Ga2SnBi2 (I4/mmm)

The starting structure is a calculated one from the Alexandria database (agm002922043).

Method
Our DFT code relaxed the cell in PBEsol, with our DFT code's soft PAW datasets, plane waves to 420 eV, Gaussian smearing of 0.1 eV. A copy was also relaxed with the machine-learned potential MACE-MPA-0 and r2SCAN (our DFT code).

Computing times, on virtual CPUs of a shared AMD EPYC server
Method | k-points | One run
PBEsol (our DFT code) | 9×9×9 | 35 s on 1 CPU
r2SCAN (our DFT code) | 9×9×9 | 30 s on 1 CPU
HLE17 (VASP) | 9×9×9 | not given
HSE06 (our DFT code) | 9×9×9 | 34 s on 12 CPUs
HISS (our DFT code) | 9×9×9 | 36 s on 12 CPUs
MACE-MPA-0 | n/a | under 1 s on 1 CPU
One run is the wall time to compute the 5-atom cell from scratch, at fixed geometry with those k-points, plus any analysis of its bands, orbitals and charges, which differs between methods.

PBEsol: This metal's shear constants change too much with the k-mesh or smearing to give. The density of states is a broadened average over interpolated bands, and can be 20% or more from the value at the Fermi level itself.

Structure
The crystal is tetragonal (I4/mmm). Its primitive cell in JSON:
{"lattice_angstrom": [[0.0, -3.8138, 0.0], [-3.8138, 0.0, 0.0], [1.9069, -1.9069, -8.779]], "species": ["Ga", "Ga", "Sn", "Bi", "Bi"], "fractional": [[0.75, 0.75, 0.5], [0.25, 0.25, 0.5], [0.0, 0.0, 0.0], [0.3955, 0.6045, 0.209], [0.6045, 0.3955, 0.791]]}

Stability
At 0 K, MACE-MPA-0 finds almost no stiffness against one strain. In PBEsol it is unstable against its elements.

Properties
Formation energy (eV/atom): PBEsol gives 0.078, MACE-MPA-0 gives 0.080, r2SCAN gives 0.204
Volume per atom (Å³): PBEsol gives 25.54, MACE-MPA-0 gives 27.11, r2SCAN gives 26.23
Bulk modulus (GPa): PBEsol gives 54, r2SCAN gives 51
Density of states at E_F (states/eV per atom): PBEsol gives 0.45, r2SCAN gives 0.44

It has no band gap in PBEsol, and the states at the Fermi level are mainly Bi p and Ga p. It has none in HSE06 or HISS either.